Relaxed structures: CrGa4

One point defect at a time was put into CrGa4: Cr vacancy; Ga vacancy; Cr-on-Ga antisite. The perfect cell has 25 atoms. Its lattice was held, and the atoms relaxed.

CrGa4 (Im-3m), relaxed in r2SCAN:
{"group": "Im-3m", "cell": {"a": 5.6}, "sites": [["Cr", "2a", 0, 0, 0], ["Ga", "8c", 0.25, 0.25, 0.25]]}

A neutral Cr vacancy in CrGa4 (Im-3m), 25-atom cell, relaxed in r2SCAN:
{"group": "R-3m", "cell": {"a": 7.92, "c": 24.25}, "sites": [["Cr", "6c", 0, 0, 0.197], ["Cr", "6c", 0, 0, 0.3988], ["Ga", "3b", 0, 0, 0.5], ["Ga", "6c", 0, 0, 0.096], ["Ga", "6c", 0, 0, 0.2976], ["Ga", "9d", 0, 0.5, 0.5], ["Ga", "18h", 0.0005, 0.5002, 0.9003], ["Ga", "18h", 0.0048, 0.5024, 0.6965]]}

A neutral Cr vacancy in CrGa4 (Im-3m), 25-atom cell, relaxed in PBEsol:
{"group": "R-3m", "cell": {"a": 7.891, "c": 24.161}, "sites": [["Cr", "6c", 0, 0, 0.1968], ["Cr", "6c", 0, 0, 0.3987], ["Ga", "3b", 0, 0, 0.5], ["Ga", "6c", 0, 0, 0.0956], ["Ga", "6c", 0, 0, 0.2975], ["Ga", "9d", 0, 0.5, 0.5], ["Ga", "18h", 0.0005, 0.5003, 0.9], ["Ga", "18h", 0.0058, 0.5029, 0.6972]]}

A neutral Ga vacancy in CrGa4 (Im-3m), 25-atom cell, relaxed in r2SCAN:
{"group": "C2/m", "cell": {"a": 13.718, "b": 7.92, "c": 9.287, "beta": 119.5}, "sites": [["Cr", "2b", 0, 0.5, 0], ["Cr", "4i", 0.0992, 0, 0.8003], ["Cr", "4i", 0.1979, 0.5, 0.5988], ["Ga", "2c", 0, 0, 0.5], ["Ga", "4f", 0.25, 0.25, 0.5], ["Ga", "4i", 0.0964, 0.5, 0.2994], ["Ga", "4i", 0.1023, 0, 0.2989], ["Ga", "4i", 0.2012, 0.5, 0.1037], ["Ga", "4i", 0.2043, 0, 0.1021], ["Ga", "8j", 0.0508, 0.2494, 0.9018], ["Ga", "8j", 0.1458, 0.251, 0.697]]}

A neutral Ga vacancy in CrGa4 (Im-3m), 25-atom cell, relaxed in PBEsol:
{"group": "C2/m", "cell": {"a": 13.667, "b": 7.891, "c": 9.253, "beta": 119.5}, "sites": [["Cr", "2b", 0, 0.5, 0], ["Cr", "4i", 0.0988, 0, 0.8003], ["Cr", "4i", 0.1968, 0.5, 0.5982], ["Ga", "2c", 0, 0, 0.5], ["Ga", "4f", 0.25, 0.25, 0.5], ["Ga", "4i", 0.0943, 0.5, 0.2995], ["Ga", "4i", 0.103, 0, 0.299], ["Ga", "4i", 0.2016, 0.5, 0.1055], ["Ga", "4i", 0.2049, 0, 0.1021], ["Ga", "8j", 0.0512, 0.2489, 0.9032], ["Ga", "8j", 0.144, 0.2519, 0.6958]]}

A neutral Cr-on-Ga antisite in CrGa4 (Im-3m), 25-atom cell, spin-polarized, relaxed in r2SCAN (doubtful):
{"group": "C2/m", "cell": {"a": 13.718, "b": 7.92, "c": 9.287, "beta": 119.5}, "sites": [["Cr", "2b", 0, 0.5, 0], ["Cr", "2d", 0, 0.5, 0.5], ["Cr", "4i", 0.1007, 0, 0.8], ["Cr", "4i", 0.2032, 0.5, 0.6026], ["Ga", "2c", 0, 0, 0.5], ["Ga", "4f", 0.25, 0.25, 0.5], ["Ga", "4i", 0.0975, 0, 0.2987], ["Ga", "4i", 0.098, 0.5, 0.3004], ["Ga", "4i", 0.1985, 0, 0.0972], ["Ga", "4i", 0.2009, 0.5, 0.1047], ["Ga", "8j", 0.0503, 0.2506, 0.8989], ["Ga", "8j", 0.1485, 0.2507, 0.699]]}

A neutral Cr-on-Ga antisite in CrGa4 (Im-3m), 25-atom cell, spin-polarized, relaxed in PBEsol:
{"group": "C2/m", "cell": {"a": 13.667, "b": 7.891, "c": 9.253, "beta": 119.5}, "sites": [["Cr", "2b", 0, 0.5, 0], ["Cr", "2d", 0, 0.5, 0.5], ["Cr", "4i", 0.1001, 0, 0.8], ["Cr", "4i", 0.2002, 0.5, 0.6007], ["Ga", "2c", 0, 0, 0.5], ["Ga", "4f", 0.25, 0.25, 0.5], ["Ga", "4i", 0.0952, 0.5, 0.3004], ["Ga", "4i", 0.0994, 0, 0.2989], ["Ga", "4i", 0.2002, 0, 0.0988], ["Ga", "4i", 0.201, 0.5, 0.1063], ["Ga", "8j", 0.0506, 0.2502, 0.901], ["Ga", "8j", 0.1455, 0.2526, 0.6969]]}
